Orthorhombic TaSbNb2C2S2 from first principles

TaSbNb2C2S2 was derived from TaNbCS (Imm2; itself made from TaP by substitution) by making a 2 + 2 superlattice of Ta and Sb (100) planes (on the ordered crystal's own axes).

We optimised the atoms and lattice with plane-wave PBEsol in Quantum ESPRESSO, keeping the symmetry. For comparison we relaxed it with the machine-learned potential SevenNet-0.

Computing times, on virtual CPUs of a shared server
Method | k-points | One run
PBEsol (Quantum ESPRESSO) | 11×6×3 | 3.8 min on 16 CPUs
SevenNet-0 | n/a | under 1 s on 1 CPU
One run is the wall time to compute the 16-atom cell from scratch, at fixed geometry with those k-points, plus any analysis of its bands, orbitals and charges, which differs between methods.

The density of states is a broadened average over interpolated bands, and can be 20% or more from the value at the Fermi level itself. The formation energy's elemental references include diamond-cubic C and the S8 molecule.

data_TaSbNb2C2S2
_symmetry_space_group_name_H-M 'Pmn21'
_symmetry_Int_Tables_number 31
_cell_length_a 3.094
_cell_length_b 6.31
_cell_length_c 11.757
_cell_angle_alpha 90
_cell_angle_beta 90
_cell_angle_gamma 90
loop_
_atom_site_label
_atom_site_fract_x
_atom_site_fract_y
_atom_site_fract_z
C1 0 0.1397 0.9204
C2 0 0.6079 0.9173
S1 0 0.8628 0.1523
S2 0 0.3889 0.1527
Nb1 0 0.1378 0.49
Nb2 0 0.6211 0.4817
Sb1 0 0.8766 0.7892
Ta1 0 0.3755 0.7605

Formation energy (eV/atom): PBEsol gives −0.178, SevenNet-0 gives −0.207
Volume per atom (Å³): PBEsol gives 14.35, SevenNet-0 gives 15.00
Density of states within 0.4 eV of E_F (states/eV per atom): PBEsol gives 0.45

It has no band gap in PBEsol, and the states at the Fermi level are mainly Nb d and Ta d.

At 0 K, SevenNet-0 finds almost no stiffness against one strain.